Relaxed structures: RbAuS

In RbAuS, a fraction x of the S atoms was replaced by Se. Every composition used one cell of 12 atoms with 4 of these sites, and the atoms and the lattice relaxed.

RbAuS (Cmcm), relaxed in r2SCAN+D3(BJ) (our DFT code):
{"group": "Cmcm", "cell": {"a": 6.554, "b": 8.109, "c": 6.542}, "sites": [["Au", "4a", 0, 0, 0], ["Rb", "4c", 0, 0.3757, 0.75], ["S", "4c", 0, 0.2026, 0.25]]}

RbAuS (Cmcm), relaxed in optB88-vdW (CP2K):
{"group": "Cmcm", "cell": {"a": 6.583, "b": 8.124, "c": 6.727}, "sites": [["Au", "4a", 0, 0, 0], ["Rb", "4c", 0, 0.3758, 0.75], ["S", "4c", 0, 0.2012, 0.25]]}

Rb4Au4SeS3 (Imm2), relaxed in PBEsol (our DFT code) (doubtful: two programs disagree under PBEsol):
{"group": "Imm2", "cell": {"a": 6.624, "b": 13.304, "c": 8.173}, "sites": [["Au", "4d", 0, 0.1227, 0.0008], ["Au", "4d", 0, 0.3691, 0.0027], ["Rb", "2a", 0, 0, 0.3769], ["Rb", "2b", 0, 0.5, 0.3631], ["Rb", "4d", 0, 0.2481, 0.6277], ["S", "2a", 0, 0, 0.8016], ["S", "4d", 0, 0.2454, 0.1998], ["Se", "2b", 0, 0.5, 0.7966]]}

Rb2Au2SeS (Amm2), relaxed in r2SCAN+D3(BJ) (our DFT code):
{"group": "Amm2", "cell": {"a": 6.642, "b": 6.648, "c": 8.22}, "sites": [["Au", "4c", 0.2432, 0, 0.0036], ["Rb", "2a", 0, 0, 0.6251], ["Rb", "2b", 0.5, 0, 0.3694], ["S", "2a", 0, 0, 0.2059], ["Se", "2b", 0.5, 0, 0.7924]]}

Rb2Au2SeS (Amm2), relaxed in optB88-vdW (CP2K):
{"group": "Amm2", "cell": {"a": 6.829, "b": 6.681, "c": 8.249}, "sites": [["Au", "4c", 0.2428, 0, 0.0039], ["Rb", "2a", 0, 0, 0.6254], ["Rb", "2b", 0.5, 0, 0.3684], ["S", "2a", 0, 0, 0.2052], ["Se", "2b", 0.5, 0, 0.7933]]}

Rb4Au4Se3S (Imm2), relaxed in PBEsol (our DFT code) (doubtful: two programs disagree under PBEsol):
{"group": "Imm2", "cell": {"a": 6.712, "b": 13.487, "c": 8.293}, "sites": [["Au", "4d", 0, 0.1195, 0.9976], ["Au", "4d", 0, 0.373, 0.9988], ["Rb", "2a", 0, 0, 0.3753], ["Rb", "2b", 0, 0.5, 0.3617], ["Rb", "4d", 0, 0.2473, 0.6342], ["S", "2a", 0, 0, 0.799], ["Se", "2b", 0, 0.5, 0.7925], ["Se", "4d", 0, 0.246, 0.2051]]}

RbAuSe (Cmcm), relaxed in r2SCAN+D3(BJ) (our DFT code):
{"group": "Cmcm", "cell": {"a": 6.729, "b": 8.343, "c": 6.725}, "sites": [["Au", "4a", 0, 0, 0], ["Rb", "4c", 0, 0.3685, 0.75], ["Se", "4c", 0, 0.211, 0.25]]}

RbAuSe (Cmcm), relaxed in optB88-vdW (CP2K):
{"group": "Cmcm", "cell": {"a": 6.764, "b": 8.382, "c": 6.917}, "sites": [["Au", "4a", 0, 0, 0], ["Rb", "4c", 0, 0.3671, 0.75], ["Se", "4c", 0, 0.2107, 0.25]]}
